Relaxed structures: TaNbVN3

Biaxial strain was applied to TaNbVN3 in the (0001) plane. Positive strain is tensile. The atoms and the rest of the lattice relaxed, so that the only stress is the imposed one.

TaNbVN3 (P3m1), +1.2% biaxial strain in the (0001) plane, relaxed in PBE (VASP):
{"group": "P3m1", "cell": {"a": 2.936, "c": 8.399}, "sites": [["N", "1c", "2/3", "1/3", 0.334], ["N", "1c", "2/3", "1/3", 0.677], ["N", "1c", "2/3", "1/3", 0.9888], ["Nb", "1a", 0, 0, 0.1603], ["Ta", "1a", 0, 0, 0.5061], ["V", "1a", 0, 0, 0.8338]]}

TaNbVN3 (P3m1), +2.4% biaxial strain in the (0001) plane, relaxed in PBE (VASP):
{"group": "P3m1", "cell": {"a": 2.97, "c": 8.369}, "sites": [["N", "1c", "2/3", "1/3", 0.3341], ["N", "1c", "2/3", "1/3", 0.676], ["N", "1c", "2/3", "1/3", 0.9896], ["Nb", "1a", 0, 0, 0.1604], ["Ta", "1a", 0, 0, 0.506], ["V", "1a", 0, 0, 0.8338]]}

TaNbVN3 (P3m1), +3.6% biaxial strain in the (0001) plane, relaxed in PBE (VASP):
{"group": "P3m1", "cell": {"a": 3.005, "c": 8.341}, "sites": [["N", "1c", "2/3", "1/3", 0.3342], ["N", "1c", "2/3", "1/3", 0.6751], ["N", "1c", "2/3", "1/3", 0.9905], ["Nb", "1a", 0, 0, 0.1604], ["Ta", "1a", 0, 0, 0.506], ["V", "1a", 0, 0, 0.8339]]}

TaNbVN3 (P3m1), +3.6% biaxial strain in the (0001) plane, other dimensions held, relaxed in PBE (VASP):
{"group": "P3m1", "cell": {"a": 3.005, "c": 8.431}, "sites": [["N", "1c", "2/3", "1/3", 0.3343], ["N", "1c", "2/3", "1/3", 0.675], ["N", "1c", "2/3", "1/3", 0.9905], ["Nb", "1a", 0, 0, 0.1605], ["Ta", "1a", 0, 0, 0.5059], ["V", "1a", 0, 0, 0.8338]]}
